Relaxed structures: Ba4SiGeO8

Hydrostatic pressure was applied to Ba4SiGeO8. The atoms and the lattice relaxed at each pressure.

Ba4SiGeO8 (Pmn21), relaxed in r2SCAN+D3(BJ) (our DFT code):
{"group": "Pmn2_1", "cell": {"a": 5.838, "b": 7.54, "c": 10.33}, "sites": [["Ba", "2a", 0, 0.092, 0.082], ["Ba", "2a", 0, 0.2622, 0.6946], ["Ba", "2a", 0, 0.594, 0.4174], ["Ba", "2a", 0, 0.7542, 0.8048], ["Ge", "2a", 0, 0.0263, 0.4213], ["O", "2a", 0, 0.2573, 0.4152], ["O", "2a", 0, 0.4433, 0.9299], ["O", "2a", 0, 0.7399, 0.0815], ["O", "2a", 0, 0.939, 0.5802], ["O", "4b", 0.2297, 0.4444, 0.1488], ["O", "4b", 0.246, 0.9392, 0.3484], ["Si", "2a", 0, 0.5234, 0.0787]]}

Ba4SiGeO8 (Pmn21), relaxed in MS1 (VASP):
{"group": "Pmn2_1", "cell": {"a": 5.905, "b": 7.565, "c": 10.487}, "sites": [["Ba", "2a", 0, 0.0885, 0.0769], ["Ba", "2a", 0, 0.2587, 0.6964], ["Ba", "2a", 0, 0.5921, 0.4224], ["Ba", "2a", 0, 0.7507, 0.803], ["Ge", "2a", 0, 0.0288, 0.422], ["O", "2a", 0, 0.2598, 0.4197], ["O", "2a", 0, 0.4433, 0.9312], ["O", "2a", 0, 0.7418, 0.0778], ["O", "2a", 0, 0.9393, 0.5784], ["O", "4b", 0.2289, 0.4479, 0.1479], ["O", "4b", 0.2447, 0.9436, 0.3492], ["Si", "2a", 0, 0.5253, 0.0781]]}

Ba4SiGeO8 (Pmn21), relaxed in PBE0-1/3 (our DFT code):
{"group": "Pmn2_1", "cell": {"a": 5.858, "b": 7.519, "c": 10.398}, "sites": [["Ba", "2a", 0, 0.0916, 0.077], ["Ba", "2a", 0, 0.259, 0.6961], ["Ba", "2a", 0, 0.5914, 0.4218], ["Ba", "2a", 0, 0.7518, 0.8034], ["Ge", "2a", 0, 0.0271, 0.4214], ["O", "2a", 0, 0.2574, 0.4188], ["O", "2a", 0, 0.4434, 0.9316], ["O", "2a", 0, 0.742, 0.0778], ["O", "2a", 0, 0.9384, 0.5783], ["O", "4b", 0.2286, 0.4484, 0.1485], ["O", "4b", 0.2448, 0.9419, 0.3491], ["Si", "2a", 0, 0.526, 0.0784]]}

Ba4SiGeO8 (Pmn21), at 4 GPa, relaxed in HSE06 (our DFT code):
{"group": "Pmn2_1", "cell": {"a": 5.77, "b": 7.458, "c": 10.213}, "sites": [["Ba", "2a", 0, 0.0936, 0.0824], ["Ba", "2a", 0, 0.263, 0.6941], ["Ba", "2a", 0, 0.5952, 0.4167], ["Ba", "2a", 0, 0.7551, 0.8054], ["Ge", "2a", 0, 0.0263, 0.4214], ["O", "2a", 0, 0.2585, 0.4144], ["O", "2a", 0, 0.4429, 0.9287], ["O", "2a", 0, 0.7411, 0.0823], ["O", "2a", 0, 0.9389, 0.5813], ["O", "4b", 0.2312, 0.4429, 0.1489], ["O", "4b", 0.2472, 0.9378, 0.3484], ["Si", "2a", 0, 0.5233, 0.0786]]}

Ba4SiGeO8 (Pmn21), at 4 GPa, relaxed in PBEsol (our DFT code):
{"group": "Pmn2_1", "cell": {"a": 5.709, "b": 7.427, "c": 10.115}, "sites": [["Ba", "2a", 0, 0.0947, 0.0843], ["Ba", "2a", 0, 0.2653, 0.6928], ["Ba", "2a", 0, 0.5983, 0.4155], ["Ba", "2a", 0, 0.7568, 0.8067], ["Ge", "2a", 0, 0.0265, 0.4216], ["O", "2a", 0, 0.2612, 0.4115], ["O", "2a", 0, 0.4423, 0.9259], ["O", "2a", 0, 0.7422, 0.0848], ["O", "2a", 0, 0.9389, 0.5843], ["O", "4b", 0.2348, 0.4394, 0.1486], ["O", "4b", 0.2491, 0.0652, 0.8486], ["Si", "2a", 0, 0.522, 0.0783]]}

Ba4SiGeO8 (Pmn21), at 4 GPa, relaxed in r2SCAN (our DFT code):
{"group": "Pmn2_1", "cell": {"a": 5.761, "b": 7.488, "c": 10.183}, "sites": [["Ba", "2a", 0, 0.0933, 0.0855], ["Ba", "2a", 0, 0.265, 0.6931], ["Ba", "2a", 0, 0.5964, 0.414], ["Ba", "2a", 0, 0.7566, 0.8065], ["Ge", "2a", 0, 0.0255, 0.4213], ["O", "2a", 0, 0.2574, 0.4119], ["O", "2a", 0, 0.443, 0.928], ["O", "2a", 0, 0.7388, 0.0848], ["O", "2a", 0, 0.9394, 0.5821], ["O", "4b", 0.2316, 0.4405, 0.149], ["O", "4b", 0.2475, 0.9362, 0.3481], ["Si", "2a", 0, 0.5214, 0.0788]]}

Ba4SiGeO8 (Pmn21), at 4 GPa, relaxed in r2SCAN+D3(BJ) (our DFT code):
{"group": "Pmn2_1", "cell": {"a": 5.735, "b": 7.469, "c": 10.136}, "sites": [["Ba", "2a", 0, 0.0937, 0.0865], ["Ba", "2a", 0, 0.2658, 0.6925], ["Ba", "2a", 0, 0.5973, 0.4132], ["Ba", "2a", 0, 0.7573, 0.807], ["Ge", "2a", 0, 0.0254, 0.4213], ["O", "2a", 0, 0.2576, 0.4109], ["O", "2a", 0, 0.4428, 0.9274], ["O", "2a", 0, 0.7385, 0.0859], ["O", "2a", 0, 0.9395, 0.5827], ["O", "4b", 0.2323, 0.4394, 0.149], ["O", "4b", 0.2481, 0.9354, 0.3479], ["Si", "2a", 0, 0.5208, 0.0788]]}

Ba4SiGeO8 (Pmn21), at 4 GPa, relaxed in PBE0-1/3 (our DFT code):
{"group": "Pmn2_1", "cell": {"a": 5.753, "b": 7.444, "c": 10.181}, "sites": [["Ba", "2a", 0, 0.0938, 0.0829], ["Ba", "2a", 0, 0.2634, 0.6941], ["Ba", "2a", 0, 0.5953, 0.4161], ["Ba", "2a", 0, 0.7555, 0.8055], ["Ge", "2a", 0, 0.0261, 0.4214], ["O", "2a", 0, 0.2578, 0.4141], ["O", "2a", 0, 0.443, 0.9287], ["O", "2a", 0, 0.7405, 0.0827], ["O", "2a", 0, 0.9391, 0.5811], ["O", "4b", 0.231, 0.4425, 0.1489], ["O", "4b", 0.2468, 0.9376, 0.3484], ["Si", "2a", 0, 0.523, 0.0786]]}

Ba4SiGeO8 (Pmn21), at 8 GPa, relaxed in HSE06 (our DFT code):
{"group": "Pmn2_1", "cell": {"a": 5.679, "b": 7.399, "c": 10.041}, "sites": [["Ba", "2a", 0, 0.095, 0.0864], ["Ba", "2a", 0, 0.2662, 0.6921], ["Ba", "2a", 0, 0.598, 0.413], ["Ba", "2a", 0, 0.7577, 0.8075], ["Ge", "2a", 0, 0.0255, 0.4214], ["O", "2a", 0, 0.2587, 0.4107], ["O", "2a", 0, 0.4425, 0.9265], ["O", "2a", 0, 0.7399, 0.0861], ["O", "2a", 0, 0.9393, 0.5835], ["O", "4b", 0.2335, 0.4386, 0.1491], ["O", "4b", 0.2491, 0.9346, 0.348], ["Si", "2a", 0, 0.5209, 0.0787]]}

Ba4SiGeO8 (Pmn21), at 8 GPa, relaxed in PBEsol (our DFT code):
{"group": "Pmn2_1", "cell": {"a": 5.622, "b": 7.372, "c": 9.948}, "sites": [["Ba", "2a", 0, 0.096, 0.088], ["Ba", "2a", 0, 0.2681, 0.6906], ["Ba", "2a", 0, 0.6007, 0.4119], ["Ba", "2a", 0, 0.7592, 0.809], ["Ge", "2a", 0, 0.0257, 0.4215], ["O", "2a", 0, 0.2613, 0.4078], ["O", "2a", 0, 0.4417, 0.9239], ["O", "2a", 0, 0.741, 0.0885], ["O", "2a", 0, 0.939, 0.5862], ["O", "4b", 0.2371, 0.4355, 0.149], ["O", "4b", 0.2472, 0.0681, 0.848], ["Si", "2a", 0, 0.5199, 0.0786]]}

Ba4SiGeO8 (Pmn21), at 8 GPa, relaxed in r2SCAN (our DFT code):
{"group": "Pmn2_1", "cell": {"a": 5.675, "b": 7.428, "c": 10.023}, "sites": [["Ba", "2a", 0, 0.0944, 0.0887], ["Ba", "2a", 0, 0.2677, 0.6911], ["Ba", "2a", 0, 0.5988, 0.411], ["Ba", "2a", 0, 0.7588, 0.8085], ["Ge", "2a", 0, 0.0248, 0.4212], ["O", "2a", 0, 0.2577, 0.4087], ["O", "2a", 0, 0.4424, 0.926], ["O", "2a", 0, 0.7378, 0.0882], ["O", "2a", 0, 0.9395, 0.584], ["O", "4b", 0.2339, 0.4368, 0.1492], ["O", "4b", 0.2494, 0.9334, 0.3476], ["Si", "2a", 0, 0.5193, 0.079]]}

Ba4SiGeO8 (Pmn21), at 8 GPa, relaxed in r2SCAN+D3(BJ) (our DFT code):
{"group": "Pmn2_1", "cell": {"a": 5.651, "b": 7.412, "c": 9.981}, "sites": [["Ba", "2a", 0, 0.0947, 0.0894], ["Ba", "2a", 0, 0.2683, 0.6906], ["Ba", "2a", 0, 0.5995, 0.4104], ["Ba", "2a", 0, 0.7593, 0.809], ["Ge", "2a", 0, 0.0247, 0.4212], ["O", "2a", 0, 0.2578, 0.4079], ["O", "2a", 0, 0.4422, 0.9255], ["O", "2a", 0, 0.7376, 0.089], ["O", "2a", 0, 0.9395, 0.5845], ["O", "4b", 0.2345, 0.4359, 0.1493], ["O", "4b", 0.25, 0.9327, 0.3474], ["Si", "2a", 0, 0.5189, 0.079]]}

Ba4SiGeO8 (Pmn21), at 8 GPa, relaxed in PBE0-1/3 (our DFT code):
{"group": "Pmn2_1", "cell": {"a": 5.664, "b": 7.386, "c": 10.015}, "sites": [["Ba", "2a", 0, 0.0951, 0.0868], ["Ba", "2a", 0, 0.2664, 0.6921], ["Ba", "2a", 0, 0.5979, 0.4125], ["Ba", "2a", 0, 0.758, 0.8075], ["Ge", "2a", 0, 0.0253, 0.4213], ["O", "2a", 0, 0.258, 0.4106], ["O", "2a", 0, 0.4425, 0.9266], ["O", "2a", 0, 0.7393, 0.0864], ["O", "2a", 0, 0.9394, 0.5832], ["O", "4b", 0.2333, 0.4384, 0.1491], ["O", "4b", 0.2487, 0.9346, 0.3479], ["Si", "2a", 0, 0.5207, 0.0788]]}

Ba4SiGeO8 (Pmn21), at 16 GPa, relaxed in HSE06 (our DFT code):
{"group": "Pmn2_1", "cell": {"a": 5.537, "b": 7.304, "c": 9.78}, "sites": [["Ba", "2a", 0, 0.0964, 0.0911], ["Ba", "2a", 0, 0.2701, 0.6887], ["Ba", "2a", 0, 0.6016, 0.4085], ["Ba", "2a", 0, 0.7611, 0.8111], ["Ge", "2a", 0, 0.0244, 0.4211], ["O", "2a", 0, 0.2591, 0.4056], ["O", "2a", 0, 0.4413, 0.9235], ["O", "2a", 0, 0.7383, 0.0914], ["O", "2a", 0, 0.9391, 0.5865], ["O", "4b", 0.2374, 0.4329, 0.1497], ["O", "4b", 0.2476, 0.0697, 0.847], ["Si", "2a", 0, 0.5177, 0.0792]]}

Ba4SiGeO8 (Pmn21), at 16 GPa, relaxed in PBEsol (our DFT code):
{"group": "Pmn2_1", "cell": {"a": 5.488, "b": 7.28, "c": 9.693}, "sites": [["Ba", "2a", 0, 0.0973, 0.0922], ["Ba", "2a", 0, 0.2715, 0.6869], ["Ba", "2a", 0, 0.6039, 0.4078], ["Ba", "2a", 0, 0.7622, 0.8128], ["Ge", "2a", 0, 0.0247, 0.4211], ["O", "2a", 0, 0.2616, 0.4029], ["O", "2a", 0, 0.4402, 0.9213], ["O", "2a", 0, 0.7395, 0.0936], ["O", "2a", 0, 0.9382, 0.5888], ["O", "4b", 0.2408, 0.4304, 0.15], ["O", "4b", 0.2443, 0.072, 0.8467], ["Si", "2a", 0, 0.5169, 0.0792]]}

Ba4SiGeO8 (Pmn21), at 16 GPa, relaxed in r2SCAN (our DFT code):
{"group": "Pmn2_1", "cell": {"a": 5.54, "b": 7.331, "c": 9.775}, "sites": [["Ba", "2a", 0, 0.0957, 0.0925], ["Ba", "2a", 0, 0.271, 0.6878], ["Ba", "2a", 0, 0.602, 0.4075], ["Ba", "2a", 0, 0.7617, 0.8119], ["Ge", "2a", 0, 0.0238, 0.421], ["O", "2a", 0, 0.2582, 0.4041], ["O", "2a", 0, 0.4409, 0.9234], ["O", "2a", 0, 0.7366, 0.0928], ["O", "2a", 0, 0.9389, 0.5867], ["O", "4b", 0.2375, 0.4318, 0.15], ["O", "4b", 0.2475, 0.0704, 0.8465], ["Si", "2a", 0, 0.5164, 0.0794]]}

Ba4SiGeO8 (Pmn21), at 16 GPa, relaxed in r2SCAN+D3(BJ) (our DFT code):
{"group": "Pmn2_1", "cell": {"a": 5.52, "b": 7.316, "c": 9.739}, "sites": [["Ba", "2a", 0, 0.0959, 0.0929], ["Ba", "2a", 0, 0.2714, 0.6873], ["Ba", "2a", 0, 0.6024, 0.4071], ["Ba", "2a", 0, 0.762, 0.8124], ["Ge", "2a", 0, 0.0237, 0.4209], ["O", "2a", 0, 0.2583, 0.4035], ["O", "2a", 0, 0.4407, 0.9231], ["O", "2a", 0, 0.7365, 0.0933], ["O", "2a", 0, 0.9387, 0.587], ["O", "4b", 0.2381, 0.4312, 0.1501], ["O", "4b", 0.247, 0.0709, 0.8463], ["Si", "2a", 0, 0.5161, 0.0795]]}

Ba4SiGeO8 (Pmn21), at 16 GPa, relaxed in MS1 (VASP):
{"group": "Pmn2_1", "cell": {"a": 5.554, "b": 7.326, "c": 9.815}, "sites": [["Ba", "2a", 0, 0.0953, 0.0907], ["Ba", "2a", 0, 0.2696, 0.6882], ["Ba", "2a", 0, 0.6023, 0.4098], ["Ba", "2a", 0, 0.7604, 0.8114], ["Ge", "2a", 0, 0.0248, 0.4194], ["O", "2a", 0, 0.2601, 0.4051], ["O", "2a", 0, 0.4404, 0.9247], ["O", "2a", 0, 0.7383, 0.0922], ["O", "2a", 0, 0.9384, 0.5847], ["O", "4b", 0.2375, 0.4328, 0.1511], ["O", "4b", 0.2471, 0.0697, 0.8457], ["Si", "2a", 0, 0.5175, 0.0803]]}

Ba4SiGeO8 (Pmn21), at 16 GPa, relaxed in PBE0-1/3 (our DFT code):
{"group": "Pmn2_1", "cell": {"a": 5.527, "b": 7.294, "c": 9.761}, "sites": [["Ba", "2a", 0, 0.0964, 0.0913], ["Ba", "2a", 0, 0.2702, 0.6887], ["Ba", "2a", 0, 0.6013, 0.4083], ["Ba", "2a", 0, 0.7612, 0.811], ["Ge", "2a", 0, 0.0241, 0.4211], ["O", "2a", 0, 0.2584, 0.4056], ["O", "2a", 0, 0.4414, 0.9237], ["O", "2a", 0, 0.7378, 0.0915], ["O", "2a", 0, 0.9392, 0.5861], ["O", "4b", 0.2371, 0.4329, 0.1497], ["O", "4b", 0.2481, 0.0696, 0.847], ["Si", "2a", 0, 0.5175, 0.0792]]}
